Relaxed structures: Ca2La2Pd2CuAg

Hydrostatic pressure was applied to Ca2La2Pd2CuAg. The atoms and the lattice relaxed at each pressure.

Ca2La2Pd2CuAg (Cm), at 0.5 GPa, relaxed in r2SCAN:
{"group": "Cm", "cell": {"a": 8.055, "b": 8.888, "c": 5.957, "beta": 109.79}, "sites": [["Ag", "2a", 0.0327, 0, 0.1165], ["Ca", "4b", 0.2504, 0.2505, 0.0002], ["Cu", "2a", 0.032, 0.5, 0.1411], ["La", "2a", 0.3839, 0.5, 0.5427], ["La", "2a", 0.3914, 0, 0.5603], ["Pd", "4b", 0.1086, 0.2561, 0.4357]]}

Ca2La2Pd2CuAg (Cm), at 0.5 GPa, relaxed in PBEsol:
{"group": "Cm", "cell": {"a": 7.914, "b": 8.798, "c": 5.88, "beta": 109.67}, "sites": [["Ag", "2a", 0.0336, 0, 0.1164], ["Ca", "4b", 0.2501, 0.2512, 0.9989], ["Cu", "2a", 0.031, 0.5, 0.1405], ["La", "2a", 0.3846, 0.5, 0.5433], ["La", "2a", 0.3909, 0, 0.5607], ["Pd", "4b", 0.1089, 0.2556, 0.4368]]}

Ca2La2Pd2CuAg (Cm), at 0.5 GPa, relaxed in HSE06:
{"group": "Cm", "cell": {"a": 8.082, "b": 8.923, "c": 6.043, "beta": 109.56}, "sites": [["Ag", "2a", 0.0324, 0, 0.1187], ["Ca", "4b", 0.2499, 0.2506, 0.9988], ["Cu", "2a", 0.0325, 0.5, 0.141], ["La", "2a", 0.3844, 0.5, 0.5438], ["La", "2a", 0.3905, 0, 0.5562], ["Pd", "4b", 0.1093, 0.2554, 0.4376]]}

Ca2La2Pd2CuAg (Cm), at 1 GPa, relaxed in r2SCAN:
{"group": "Cm", "cell": {"a": 8.024, "b": 8.875, "c": 5.934, "beta": 109.78}, "sites": [["Ag", "2a", 0.0329, 0, 0.1158], ["Ca", "4b", 0.2505, 0.2506, 0.0002], ["Cu", "2a", 0.0315, 0.5, 0.1402], ["La", "2a", 0.384, 0.5, 0.5427], ["La", "2a", 0.3915, 0, 0.5613], ["Pd", "4b", 0.1087, 0.256, 0.4361]]}

Ca2La2Pd2CuAg (Cm), at 1 GPa, relaxed in PBEsol:
{"group": "Cm", "cell": {"a": 7.882, "b": 8.788, "c": 5.859, "beta": 109.66}, "sites": [["Ag", "2a", 0.034, 0, 0.1157], ["Ca", "4b", 0.2501, 0.2514, 0.9989], ["Cu", "2a", 0.0303, 0.5, 0.1397], ["La", "2a", 0.3847, 0.5, 0.5434], ["La", "2a", 0.391, 0, 0.5617], ["Pd", "4b", 0.1089, 0.2555, 0.4371]]}

Ca2La2Pd2CuAg (Cm), at 1 GPa, relaxed in HSE06:
{"group": "Cm", "cell": {"a": 8.052, "b": 8.908, "c": 6.017, "beta": 109.58}, "sites": [["Ag", "2a", 0.0325, 0, 0.118], ["Ca", "4b", 0.2499, 0.2507, 0.9987], ["Cu", "2a", 0.032, 0.5, 0.14], ["La", "2a", 0.3845, 0.5, 0.5439], ["La", "2a", 0.3906, 0, 0.5572], ["Pd", "4b", 0.1094, 0.2553, 0.4379]]}

Ca2La2Pd2CuAg (Cm), at 1.5 GPa, relaxed in r2SCAN:
{"group": "Cm", "cell": {"a": 7.993, "b": 8.863, "c": 5.913, "beta": 109.77}, "sites": [["Ag", "2a", 0.0331, 0, 0.1151], ["Ca", "4b", 0.2505, 0.2508, 0.0001], ["Cu", "2a", 0.031, 0.5, 0.1394], ["La", "2a", 0.384, 0.5, 0.5427], ["La", "2a", 0.3915, 0, 0.5622], ["Pd", "4b", 0.1087, 0.2559, 0.4364]]}

Ca2La2Pd2CuAg (Cm), at 1.5 GPa, relaxed in PBEsol:
{"group": "Cm", "cell": {"a": 7.851, "b": 8.779, "c": 5.839, "beta": 109.64}, "sites": [["Ag", "2a", 0.0344, 0, 0.115], ["Ca", "4b", 0.2501, 0.2517, 0.9988], ["Cu", "2a", 0.0297, 0.5, 0.139], ["La", "2a", 0.3848, 0.5, 0.5434], ["La", "2a", 0.3911, 0, 0.5627], ["Pd", "4b", 0.1089, 0.2555, 0.4374]]}

Ca2La2Pd2CuAg (Cm), at 1.5 GPa, relaxed in HSE06:
{"group": "Cm", "cell": {"a": 8.022, "b": 8.894, "c": 5.994, "beta": 109.58}, "sites": [["Ag", "2a", 0.0326, 0, 0.1172], ["Ca", "4b", 0.2499, 0.2508, 0.9987], ["Cu", "2a", 0.0315, 0.5, 0.1392], ["La", "2a", 0.3846, 0.5, 0.544], ["La", "2a", 0.3907, 0, 0.5582], ["Pd", "4b", 0.1094, 0.2552, 0.4381]]}
